Monoclinic YbLu3O4Cl4 from first principles

YbLu3O4Cl4 was derived from YbOCl (R-3m) by replacing 75% of the Yb by Lu in an ordered pattern.

How was it computed?
Structure relaxed by rev-vdW-DF2 in the program VASP. Also run on that structure: the hybrid HSE06+D3(BJ) (VASP). Relaxed separately: r2SCAN+D3(BJ) (VASP).

Computing times, on virtual CPUs of a shared Intel Xeon server
Method | k-points | One run
rev-vdW-DF2 (VASP) | 7×4×3 | 3.7 min on 6 CPUs
r2SCAN+D3(BJ) (VASP) | 7×4×3 | 3.2 min on 6 CPUs
r2SCAN-L (VASP) | 7×4×3 | 6.2 min on 2 CPUs
B3LYP (VASP) | 4×2×2 | 8 min on 16 CPUs
HSE06+D3(BJ) (VASP) | 4×2×2 | 9.2 min on 16 CPUs
One run is the wall time to compute the 12-atom cell from scratch, at fixed geometry with those k-points, plus any analysis of its bands, orbitals and charges, which differs between methods.

rev-vdW-DF2: The 4f electrons are frozen in the core as in Yb3+, so there are no 4f levels or moments. HSE06+D3(BJ): The 4f electrons are frozen in the core as in Yb3+, so there are no 4f levels or moments. r2SCAN+D3(BJ): The 4f electrons are frozen in the core as in Yb3+, so there are no 4f levels or moments. rev-vdW-DF2 (VASP): The Yb_3 pseudopotential probably shares the error of its neighbour Lu_3, which makes bonds to O and F up to about 1% shorter than in all-electron runs with the same functional, and volumes up to 4% smaller. r2SCAN+D3(BJ) (VASP): The Yb_3 pseudopotential probably shares the error of its neighbour Lu_3, which makes bonds to O and F up to about 1% shorter than in all-electron runs with the same functional, and volumes up to 4% smaller.

Where are the atoms?
The crystal is monoclinic (Pm). Its primitive cell in POSCAR format:
YbLu3O4Cl4
1.0
-3.7022 0 0
0 -6.4125 -0.0017
0 2.1399 9.225
O Cl Lu Yb
4 4 3 1
Direct
0 0.8037 0.4092
0.5 0.3022 0.4091
0.5 0.6969 0.5906
0 0.1969 0.5902
0.5 0.1132 0.8388
0 0.6131 0.8387
0 0.3868 0.1615
0.5 0.8871 0.1617
0 0.8844 0.6525
0.5 0.3842 0.6524
0.5 0.6156 0.3473
0 0.1159 0.3481

What does the calculation predict?
Property | Method and value
Band gap (eV) | rev-vdW-DF2 gives 4.43, HSE06+D3(BJ) gives 6.06, r2SCAN+D3(BJ) gives 4.99
Formation energy (eV/atom) | rev-vdW-DF2 gives −3.298, r2SCAN+D3(BJ) gives −3.488
Volume per atom (Å³) | rev-vdW-DF2 gives 18.25, r2SCAN+D3(BJ) gives 18.15
Harmonic-mean electron mass (m_e) | r2SCAN+D3(BJ) gives 1.316

In rev-vdW-DF2 the gap is indirect; the valence edge is mainly O p and Cl p; the conduction edge is mainly Lu d and Yb d.